Computed properties of Cd4STe3 (Pmm2)

This crystal was derived from Hg4STe3 (Pmm2; itself made from HgTe by substitution) by replacing Hg by Cd.

The geometry is from PBEsol (VASP, 450 eV cutoff) under symmetry constraints. Single-point runs followed with the hybrid PBE0 (VASP). Values from the machine-learned potential SevenNet-l3i5 follow a separate relaxation.

Computing times, on virtual CPUs of a shared server
Method | k-points | One run
PBEsol (VASP) | 5×3×4 | 1.8 min on 1 CPU
r2SCAN (VASP) | 5×3×4 | 5.8 min on 1 CPU
PBE0 (VASP) | 3×2×2 | 6.6 min on 2 CPUs
SevenNet-l3i5 | n/a | under 1 s on 1 CPU
One run is the wall time to compute the 8-atom cell from scratch, at fixed geometry with those k-points, plus any analysis of its bands, orbitals and charges, which differs between methods.

Spin-orbit coupling is left out of the properties listed below, though the crystal holds Te. The formation energy's elemental references include the S8 molecule.

data_Cd4STe3
_symmetry_space_group_name_H-M 'Pmm2'
_symmetry_Int_Tables_number 25
_cell_length_a 4.482
_cell_length_b 8.982
_cell_length_c 6.282
_cell_angle_alpha 90
_cell_angle_beta 90
_cell_angle_gamma 90
loop_
_atom_site_label
_atom_site_fract_x
_atom_site_fract_y
_atom_site_fract_z
S1 0 0.5 0.748
Te1 0.5 0.2622 0.2508
Te2 0 0 0.753
Cd1 0 0.2697 0.9851
Cd2 0.5 0.5 0.5404
Cd3 0.5 0 0.4868

Band gap (eV): PBEsol gives 0.44, PBE0 gives 2.07
Formation energy (eV/atom): PBEsol gives −0.417, SevenNet-l3i5 gives −0.496
Volume per atom (Å³): PBEsol gives 31.61, SevenNet-l3i5 gives 33.58
Bulk modulus (GPa): PBEsol gives 45, SevenNet-l3i5 gives 37
Harmonic-mean electron mass (m_e): PBEsol gives 0.057
Shear modulus (GPa): PBEsol gives 15, SevenNet-l3i5 gives 13

In PBEsol the gap is direct; the valence edge is mainly Te p; the conduction edge is mainly Cd s and Te s.

At 0 K, PBEsol finds no imaginary vibration at the zone centre.